Computed properties of Ru5Rh3Pt2 (P3m1)

The starting structure is that of Ru (P6_3/mmc), with 1/5 of the Ru replaced by Pt and 3/10 of the Ru replaced by Rh in one ordered arrangement.

How was it computed?
Structure relaxed by r2SCAN in our DFT code. Relaxed separately: PBEsol (our DFT code) and the machine-learned potential PET-OMat-S.

Computing times, on virtual CPUs of a shared Intel Xeon server
Method | k-points | One run
r2SCAN (our DFT code) | 12×12×2 | 2.7 min on 2 CPUs
r2SCAN (VASP) | 12×12×2 | not given
PBEsol (our DFT code) | 12×12×2 | 2.9 min on 1 CPU
MS-B86bl (VASP) | 12×12×2 | not given
HSE06 (our DFT code) | 11×11×2 | 2.4 min on 12 CPUs
HISS (our DFT code) | 11×11×2 | 2.7 min on 12 CPUs
PET-OMat-S | n/a | under 1 s on 1 CPU
One run is the wall time to compute the 10-atom cell from scratch, at fixed geometry with those k-points, plus any analysis of its bands, orbitals and charges, which differs between methods.

The density of states is a broadened average over interpolated bands, and can be 20% or more from the value at the Fermi level itself. The k-mesh alone can make changes of about 3% in the density of states, so its trend here is hardly resolved.

What does the calculation predict?
Formation energy (eV/atom): r2SCAN gives 0.013, PBEsol gives 0.011, PET-OMat-S gives 0.007
Bulk modulus (GPa): PBEsol gives 314, PET-OMat-S gives 263
Density of states within 0.4 eV of E_F (states/eV per atom): r2SCAN gives 1.14, PBEsol gives 1.15
Shear modulus (GPa): PBEsol gives 130, PET-OMat-S gives 103

The hybrid HISS in our DFT code disagrees on the density of states within 0.4 eV of E_F, giving 0.79 states/eV per atom.

What is known of its stability?
At 0 K, PBEsol finds no imaginary vibration at the zone centre.

Where are the atoms?
The crystal is trigonal (P3m1). Its primitive cell in JSON:
{"lattice_angstrom": [[2.7183, 0.0, 0.0], [-1.3591, 2.3541, 0.0], [0.0, 0.0, 21.8163]], "species": ["Ru", "Ru", "Ru", "Ru", "Ru", "Rh", "Rh", "Rh", "Pt", "Pt"], "fractional": [[0.6667, 0.3333, 0.1579], [0.3333, 0.6667, 0.2511], [0.3333, 0.6667, 0.4504], [0.6667, 0.3333, 0.5453], [0.3333, 0.6667, 0.8519], [0.6667, 0.3333, 0.3511], [0.3333, 0.6667, 0.6423], [0.6667, 0.3333, 0.9473], [0.3333, 0.6667, 0.054], [0.6667, 0.3333, 0.7488]]}